Relaxed structures: CsAuSe3

Films of CsAuSe3 were cut with (001), (010), (100) or (110) faces. Each has the bulk's composition, and bare surfaces. The in-plane lattice was held at the bulk's, and all atoms relaxed.

CsAuSe3 (C2/c), relaxed in r2SCAN+rVV10:
{"group": "C2/c", "cell": {"a": 6.52, "b": 13.534, "c": 7.572, "beta": 111.74}, "sites": [["Au", "4e", 0, 0.4257, 0.75], ["Cs", "4e", 0, 0.1516, 0.75], ["Se", "4e", 0, 0.1965, 0.25], ["Se", "8f", 0.2181, 0.4132, 0.5525]]}

The (001) surface of CsAuSe3 (C2/c), 10.6 Å film, relaxed in r2SCAN+rVV10:
15
Lattice="6.5211 0 0 -3.2606 6.7673 0 0 0 22.8795" pbc="T T F"
Se 3.185 1.208 6.522
Se 4.478 2.608 7.929
Cs 1.353 4.712 7.909
Au 1.262 1.01 7.956
Se 5.791 1.142 9.307
Se -1.386 5.583 10.048
Cs 3.154 2.037 11.44
Se -0.107 4.087 11.44
Au 3.154 5.746 11.44
Se 1.173 5.583 12.831
Se 0.516 1.142 13.572
Au 5.045 1.01 14.923
Se 1.829 2.608 14.951
Cs -1.567 4.712 14.971
Se 3.122 1.208 16.358

The (010) surface of CsAuSe3 (C2/c), 13.1 Å film, relaxed in HSE06:
20
Lattice="7.8904 0.1628 0 -2.2951 6.2781 0 0 0 24.3676" pbc="T T F"
Au 4.77 3.261 6.346
Se 6.7 1.832 6.405
Se 2.841 4.69 6.405
Cs 1.973 0.041 7.301
Se 5.918 0.122 7.831
Se 0.825 3.18 9.549
Cs 4.77 3.261 10.115
Se 0.023 1.461 10.979
Se 1.627 4.899 10.979
Au 1.973 0.041 11.092
Au 5.918 0.122 13.275
Se 3.968 1.542 13.389
Se 5.572 4.98 13.389
Cs 0.825 3.18 14.253
Se 4.77 3.261 14.818
Se 1.973 0.041 16.536
Cs 5.918 0.122 17.066
Se 2.755 1.751 17.963
Au 0.825 3.18 18.022
Se -1.104 4.609 17.963

The (010) surface of CsAuSe3 (C2/c), 13.1 Å film, relaxed in PBEsol:
20
Lattice="7.5476 -0.0002 0 -2.3208 6.0839 0 0 0 24.3676" pbc="T T F"
Se 6.478 1.712 6.749
Au 4.5 3.042 6.662
Se 2.523 4.372 6.749
Cs 1.887 0 7.607
Se 5.661 0 8.196
Se 0.726 3.042 9.57
Cs 4.5 3.042 10.213
Se -0.131 1.318 11.051
Se 1.584 4.766 11.051
Au 1.887 0 11.27
Au 5.661 0 13.097
Se 3.643 1.318 13.317
Se 5.358 4.765 13.317
Cs 0.726 3.042 14.155
Se 4.5 3.042 14.798
Se 1.887 0 16.172
Cs 5.661 0 16.76
Se 2.704 1.712 17.619
Se -1.251 4.372 17.619
Au 0.726 3.042 17.706

The (010) surface of CsAuSe3 (C2/c), 13.1 Å film, relaxed in r2SCAN:
20
Lattice="7.7132 0.0252 0 -2.3513 6.1916 0 0 0 24.3676" pbc="T T F"
Au 4.609 3.115 6.419
Se 6.572 1.743 6.482
Se 2.647 4.487 6.482
Cs 1.928 0.006 7.385
Se 5.785 0.019 7.919
Se 0.753 3.102 9.531
Cs 4.609 3.115 10.12
Se -0.06 1.376 10.989
Se 1.565 4.828 10.989
Au 1.928 0.006 11.135
Au 5.785 0.019 13.232
Se 3.797 1.389 13.379
Se 5.422 4.841 13.379
Cs 0.753 3.102 14.247
Se 4.609 3.115 14.837
Se 1.928 0.006 16.449
Cs 5.785 0.019 16.983
Se 2.715 1.73 17.885
Au 0.753 3.102 17.949
Se -1.21 4.474 17.885

The (010) surface of CsAuSe3 (C2/c), 13.1 Å film, relaxed in r2SCAN+rVV10:
20
Lattice="7.5714 -0.0557 0 -2.372 6.0727 0 0 0 24.3676" pbc="T T F"
Au 4.493 2.995 6.491
Se 6.481 1.668 6.565
Se 2.504 4.321 6.565
Cs 1.893 -0.014 7.46
Se 5.679 -0.042 8.012
Se 0.707 3.022 9.511
Cs 4.493 2.995 10.15
Se -0.121 1.317 10.993
Se 1.534 4.728 10.993
Au 1.893 -0.014 11.163
Au 5.679 -0.042 13.204
Se 3.665 1.289 13.374
Se 5.32 4.7 13.374
Cs 0.707 3.022 14.217
Se 4.493 2.995 14.856
Se 1.893 -0.014 16.356
Cs 5.679 -0.042 16.907
Se 2.696 1.696 17.803
Se -1.282 4.349 17.803
Au 0.707 3.022 17.876

The (100) surface of CsAuSe3 (C2/c), 9.1 Å film, relaxed in HSE06:
30
Lattice="14.0218 0 0 0 7.89 0 0 0 21.7283" pbc="T T F"
Se 5.315 0.547 7.142
Se 10.955 3.786 7.108
Se 8.707 4.492 7.142
Se 3.067 7.731 7.108
Cs 9.242 0.596 7.779
Cs 4.78 4.541 7.779
Au 1.965 1.837 7.876
Au 12.057 5.782 7.876
Se 1.191 3.843 8.962
Se 12.831 7.788 8.962
Se 5.907 1.375 9.281
Se 8.115 5.32 9.281
Se 2.566 3.492 10.864
Au 8.049 3.492 10.864
Cs 11.934 3.492 10.864
Cs 2.087 7.437 10.864
Au 5.972 7.437 10.864
Se 11.455 7.437 10.864
Se 8.115 1.663 12.447
Se 5.907 5.608 12.447
Se 1.191 3.141 12.766
Se 12.831 7.086 12.766
Au 12.057 1.201 13.853
Cs 4.78 2.442 13.95
Au 1.965 5.146 13.853
Cs 9.242 6.387 13.95
Se 8.707 2.491 14.586
Se 10.955 3.197 14.621
Se 5.315 6.436 14.586
Se 3.067 7.142 14.621

The (100) surface of CsAuSe3 (C2/c), 9.1 Å film, relaxed in PBEsol:
30
Lattice="13.1499 0 0 0 7.5476 0 0 0 21.7283" pbc="T T F"
Se 4.842 0.662 7.224
Se 10.563 3.708 7.21
Se 8.308 4.435 7.224
Se 2.587 7.482 7.21
Cs 8.792 0.623 7.746
Cs 4.358 4.397 7.746
Au 1.472 1.927 7.936
Au 11.677 5.701 7.936
Se 12.276 0.223 9.011
Se 0.874 3.997 9.011
Se 5.608 1.467 9.375
Se 7.542 5.241 9.375
Se 2.288 3.34 10.864
Au 7.334 3.34 10.864
Cs 10.996 3.34 10.864
Cs 2.154 7.114 10.864
Au 5.815 7.114 10.864
Se 10.862 7.114 10.864
Se 7.542 1.439 12.353
Se 5.608 5.213 12.353
Se 0.874 2.683 12.717
Se 12.276 6.457 12.717
Au 11.677 0.979 13.792
Au 1.472 4.753 13.792
Cs 4.358 2.283 13.982
Cs 8.792 6.057 13.982
Se 8.308 2.245 14.504
Se 10.563 2.972 14.518
Se 4.842 6.018 14.504
Se 2.587 6.745 14.518

The (100) surface of CsAuSe3 (C2/c), 9.1 Å film, relaxed in r2SCAN:
30
Lattice="13.7885 0 0 0 7.7132 0 0 0 21.7283" pbc="T T F"
Se 10.874 3.746 7.115
Se 2.915 7.602 7.115
Se 5.179 0.593 7.155
Se 8.61 4.45 7.155
Cs 9.132 0.606 7.761
Cs 4.657 4.462 7.761
Au 1.808 1.881 7.868
Au 11.98 5.737 7.868
Se 12.718 0.037 8.967
Se 1.07 3.894 8.967
Se 5.826 1.408 9.309
Se 7.962 5.264 9.309
Se 2.45 3.413 10.864
Au 7.864 3.413 10.864
Cs 11.659 3.413 10.864
Cs 2.129 7.27 10.864
Au 5.924 7.27 10.864
Se 11.339 7.27 10.864
Se 7.962 1.562 12.419
Se 5.826 5.419 12.419
Se 1.07 2.933 12.761
Se 12.718 6.79 12.761
Au 11.98 1.089 13.861
Au 1.808 4.946 13.861
Cs 4.657 2.364 13.967
Cs 9.132 6.221 13.967
Se 8.61 2.377 14.573
Se 10.874 3.081 14.613
Se 5.179 6.233 14.573
Se 2.915 6.937 14.613

The (100) surface of CsAuSe3 (C2/c), 9.1 Å film, relaxed in r2SCAN+rVV10:
30
Lattice="13.5346 0 0 0 7.5753 0 0 0 21.7283" pbc="T T F"
Se 5.027 0.659 7.195
Se 10.769 3.737 7.156
Se 8.508 4.447 7.195
Se 2.765 7.525 7.156
Cs 8.985 0.682 7.842
Cs 4.549 4.47 7.842
Au 1.662 1.947 7.888
Au 11.872 5.735 7.888
Se 12.554 0.182 9.007
Se 0.981 3.97 9.007
Se 5.691 1.452 9.358
Se 7.844 5.239 9.358
Se 2.372 3.352 10.864
Au 7.717 3.352 10.864
Cs 11.407 3.352 10.864
Cs 2.128 7.14 10.864
Au 5.818 7.14 10.864
Se 11.163 7.14 10.864
Se 7.844 1.465 12.37
Se 5.691 5.253 12.37
Se 0.981 2.735 12.721
Se 12.554 6.522 12.721
Au 11.872 0.97 13.84
Au 1.662 4.757 13.84
Cs 4.549 2.235 13.886
Cs 8.985 6.023 13.886
Se 8.508 2.258 14.534
Se 5.027 6.046 14.534
Se 10.769 2.967 14.573
Se 2.765 6.755 14.573

The (110) surface of CsAuSe3 (C2/c), 11.0 Å film, relaxed in HSE06:
20
Lattice="7.8901 0.0683 0 -1.1462 7.6811 0 0 0 23.2949" pbc="T T F"
Se 7.212 2.935 6.378
Au 5.136 1.876 6.95
Se 7.1 5.095 7.296
Se 3.074 0.842 7.676
Cs 3.267 4.897 7.86
Se 0.02 4.94 9.524
Cs -0.091 1.206 9.734
Se 3.723 0.414 9.91
Se 4.357 2.553 10.747
Au 6.007 5.232 10.988
Au 2.566 2.978 12.307
Se 4.216 5.658 12.548
Se 5.996 0.115 13.385
Cs 0.774 6.936 13.561
Se 0.663 3.202 13.77
Cs 5.306 3.314 15.435
Se 5.498 7.369 15.619
Se 1.473 3.115 15.999
Au 3.437 6.335 16.344
Se 1.36 5.276 16.917

The (110) surface of CsAuSe3 (C2/c), 11.0 Å film, relaxed in PBEsol:
20
Lattice="7.5476 -0.0001 0 -1.1604 7.2445 0 0 0 23.2949" pbc="T T F"
Se 6.974 2.476 6.547
Au 4.851 1.546 7.094
Se -0.421 4.565 7.641
Se 2.742 0.64 7.809
Cs 3.351 4.558 8.002
Cs 7.312 0.754 9.801
Se 0.354 4.265 9.915
Se 3.466 0.15 10.031
Se 4.213 2.307 10.881
Au 5.903 4.629 11.225
Au 2.23 3.035 12.07
Se 3.92 5.357 12.414
Se 5.827 0.269 13.264
Se 0.231 3.399 13.38
Cs 0.822 6.91 13.493
Cs 4.782 3.106 15.293
Se 5.391 7.024 15.486
Se 1.006 3.099 15.654
Au 3.282 6.118 16.2
Se 1.159 5.188 16.748

The (110) surface of CsAuSe3 (C2/c), 11.0 Å film, relaxed in r2SCAN:
20
Lattice="7.7132 0.0106 0 -1.1757 7.5569 0 0 0 23.2949" pbc="T T F"
Se 7.168 2.81 6.485
Au 5.078 1.775 7.03
Se -0.541 4.914 7.537
Se 2.997 0.757 7.716
Cs 3.333 4.772 7.948
Cs -0.125 0.979 9.793
Se 0.212 4.663 9.8
Se 3.658 0.29 9.955
Se 4.311 2.442 10.818
Au 5.941 5 11.136
Au 2.381 3.008 12.159
Se 4.011 5.566 12.477
Se 5.84 0.161 13.34
Se 0.397 3.334 13.494
Cs 0.734 7.018 13.502
Cs 4.989 3.236 15.347
Se 5.326 7.251 15.579
Se 1.15 3.083 15.758
Au 3.244 6.233 16.265
Se 1.154 5.197 16.81

The (110) surface of CsAuSe3 (C2/c), 11.0 Å film, relaxed in r2SCAN+rVV10:
20
Lattice="7.5746 -0.023 0 -1.187 7.4166 0 0 0 23.2949" pbc="T T F"
Se 7.076 2.661 6.545
Au 4.973 1.66 7.091
Se -0.455 4.794 7.603
Se 2.869 0.691 7.773
Cs 3.347 4.674 7.993
Cs 7.416 0.865 9.837
Se 0.292 4.507 9.868
Se 3.552 0.204 10.001
Se 4.234 2.359 10.846
Au 5.868 4.838 11.178
Au 2.27 2.98 12.117
Se 3.905 5.458 12.448
Se 5.773 0.197 13.294
Se 0.272 3.333 13.427
Cs 0.722 6.953 13.458
Cs 4.791 3.144 15.301
Se 5.269 7.127 15.522
Se 1.019 3.046 15.692
Au 3.166 6.157 16.204
Se 1.063 5.156 16.75
